Relaxed structures: SrMgSe2

One point defect at a time was put into strained SrMgSe2: Mg vacancy; Se vacancy; Mg interstitial. The perfect cell has 28 atoms. Its lattice was held, and the atoms relaxed.

A neutral Mg vacancy in SrMgSe2 (R-3m), under -1.5% of biaxial strain in the (0001) plane ({111} on the underlying cubic axes), 28-atom cell, relaxed in PBEsol (Quantum ESPRESSO):
{"group": "R-3", "cell": {"a": 10.749, "c": 20.361}, "sites": [["Mg", "18f", 0.0474, 0.2392, 0.6668], ["Se", "6c", 0, 0, 0.2598], ["Se", "18f", 0.0505, 0.2381, 0.4062], ["Se", "18f", 0.0531, 0.2539, 0.9268], ["Sr", "3b", 0, 0, 0.5], ["Sr", "18f", 0.0512, 0.2353, 0.161]]}

A neutral Se vacancy in SrMgSe2 (R-3m), under -1.5% of biaxial strain in the (0001) plane ({111} on the underlying cubic axes), 28-atom cell, relaxed in PBEsol (Quantum ESPRESSO):
{"group": "R3", "cell": {"a": 10.749, "c": 20.361}, "sites": [["Mg", "3a", 0, 0, 0.7137], ["Mg", "9b", 0.0458, 0.2306, 0.3823], ["Mg", "9b", 0.1428, 0.7157, 0.714], ["Se", "3a", 0, 0, 0.9754], ["Se", "9b", 0.0465, 0.2378, 0.6418], ["Se", "9b", 0.0491, 0.2396, 0.12], ["Se", "9b", 0.1423, 0.7121, 0.9752], ["Se", "9b", 0.1428, 0.7149, 0.4538], ["Sr", "3a", 0, 0, 0.2136], ["Sr", "9b", 0.0481, 0.2387, 0.8815], ["Sr", "9b", 0.1456, 0.7134, 0.2126]]}

A neutral Mg interstitial in SrMgSe2 (R-3m), under -1.5% of biaxial strain in the (0001) plane ({111} on the underlying cubic axes), 28-atom cell, spin-polarized, relaxed in PBEsol (Quantum ESPRESSO):
29
Lattice="2.0314 5.8642 6.7871 -6.0942 -1.1728 6.7871 4.0628 -4.6914 6.7871" pbc="T T T"
Se -0.097 0.192 5.255
Mg 2.132 0.022 6.413
Mg -0.086 2.499 6.716
Mg -2.042 -1.237 6.762
Mg 1.93 -2.527 7.055
Se 4.157 -2.699 8.217
Se -2.005 1.157 8.151
Se -0.241 -2.596 8.33
Se -3.981 -2.441 8.276
Se 2.101 1.552 8.329
Se -0.011 4.673 8.261
Sr 3.989 -0.27 9.911
Sr 0.112 0 9.919
Sr -3.935 -0.067 10.05
Sr -2.031 3.438 10.13
Sr 1.902 -3.613 10.208
Sr -2.144 -3.679 10.341
Sr 2.106 3.626 10.349
Se -1.789 -1.083 11.929
Se 3.995 1.803 11.931
Se 1.949 -1.239 11.983
Se -4.051 2.2 12
Se 0.037 2.314 12.019
Se -0.027 -4.837 12.109
Mg 0.011 -2.443 13.498
Mg 1.868 0.932 13.512
Mg -1.867 1.251 13.535
Mg -3.978 4.376 13.544
Se -0.036 -0.13 15.028
